Crystal record: MoZrS4 (Cmmm)

This crystal was built from VSnS4 (Cmmm; itself made from SnO2 by substitution) by replacing V by Mo, then replacing Sn by Zr.

r2SCAN: meta-GGA DFT (VASP), gave the structure
PBEsol: plane-wave DFT (VASP), relaxed for itself
PET-OMat-S: machine-learned potential, relaxed for itself

Computing times, on virtual CPUs of a shared server
Method | k-points | One run
r2SCAN (VASP) | 6×6×9 | 2.8 min on 1 CPU
PBEsol (VASP) | 6×6×9 | 81 s on 1 CPU
LAK (VASP) | 6×6×9 | 6.1 min on 1 CPU
PET-OMat-S | n/a | under 1 s on 1 CPU
One run is the wall time to compute the 6-atom cell from scratch, at fixed geometry with those k-points, plus any analysis of its bands, orbitals and charges, which differs between methods.

The cell's proportions changed by 24% as it relaxed. A machine-learned potential finds that this structure, once disturbed, distorts and gains at least 75 meV per atom. The density of states is a broadened average over interpolated bands, and can be 20% or more from the value at the Fermi level itself. The formation energy's elemental references include the S8 molecule.

The crystal is orthorhombic, Cmmm (No. 65), with a = 8.492 Å, b = 8.579 Å, c = 3.458 Å. Its sites are S 4h (0.212, 0, 1/2), 4i (0, 0.307, 0); Mo 2c (0, 1/2, 1/2); Zr 2a (0, 0, 0).

Method | Formation energy (eV/atom) | Volume per atom (Å³) | Density of states at E_F (states/eV per atom)
r2SCAN | −1.028 | 20.99 | 0.77
PBEsol | −0.917 | 20.26 | 0.73
PET-OMat-S | −0.860 | 21.19 | n/a

It has no band gap in r2SCAN, and the states at the Fermi level are mainly Mo d and S p.

At 0 K, PET-OMat-S finds almost no stiffness against one strain.